Trigonal Sn2PtS6 from first principles

The starting structure is that of SnS2 (P-3m1), with 1/3 of the Sn replaced by Pt in one ordered arrangement.

We optimised the atoms and lattice with plane-wave HSE06+D3 in VASP, keeping the symmetry. For comparison we relaxed it with r2SCAN+D3(BJ) (VASP) and the machine-learned potential PET-OMat-S+D3(BJ).

Computing times, on virtual CPUs of a shared Intel Xeon server
Method | k-points | One run
HSE06+D3 (VASP) | 3×3×3 | 8 min on 6 CPUs
r2SCAN+D3(BJ) (VASP) | 5×5×5 | 3.3 min on 1 CPU
r2SCAN+rVV10 (VASP) | 5×5×5 | 4.2 min on 1 CPU
TASK (VASP) | 5×5×5 | 16 min on 1 CPU
sX-LDA (VASP) | 3×3×3 | 8.9 min on 8 CPUs
G0W0@PBE (VASP) | 4×4×4 | 26 min on 16 CPUs
evGW0@r2SCAN (VASP) | 4×4×4 | 50 min on 16 CPUs
PET-OMat-S+D3(BJ) | n/a | under 1 s on 1 CPU
One run is the wall time to compute the 9-atom cell from scratch, at fixed geometry with those k-points, plus any analysis of its bands, orbitals and charges, which differs between methods. Semilocal runs correct the energies, forces and stresses of HSE06+D3 (VASP) and sX-LDA (VASP) for a coarse k-mesh, and a single run's time leaves them out.

Spin-orbit coupling is left out of the properties listed below, though the crystal holds Pt. The formation energy's elemental references include the S8 molecule. HSE06+D3 (VASP): In tests on layered crystals, this functional mostly had a layer's own lattice within 1%, but put the layers 2 to 3% too far apart. The HSE06+D3 k-mesh is coarse, which can put its gap about 0.05 eV off.

data_Sn2PtS6
_symmetry_space_group_name_H-M 'R-3'
_symmetry_Int_Tables_number 148
_cell_length_a 6.234
_cell_length_b 6.234
_cell_length_c 17.67
_cell_angle_alpha 90
_cell_angle_beta 90
_cell_angle_gamma 120
loop_
_atom_site_label
_atom_site_fract_x
_atom_site_fract_y
_atom_site_fract_z
S1 0.0239 0.3553 0.089
Sn1 0 0 0.1675
Pt1 0 0 0.5

Band gap (eV): HSE06+D3 gives 2.51, r2SCAN+D3(BJ) gives 1.69
Formation energy (eV/atom): r2SCAN+D3(BJ) gives −0.588, PET-OMat-S+D3(BJ) gives −0.552
Volume per atom (Å³): HSE06+D3 gives 22.03, r2SCAN+D3(BJ) gives 21.69, PET-OMat-S+D3(BJ) gives 20.92
Bulk modulus (GPa): PET-OMat-S+D3(BJ) gives 40
Harmonic-mean electron mass (m_e): r2SCAN+D3(BJ) gives 0.984

In HSE06+D3 the gap is indirect; the valence edge is mainly S p. The self-consistent evGW0@r2SCAN in the program VASP gives a band gap of 2.83 eV.

At 0 K, PET-OMat-S+D3(BJ) finds no imaginary vibration in a supercell of 72 atoms.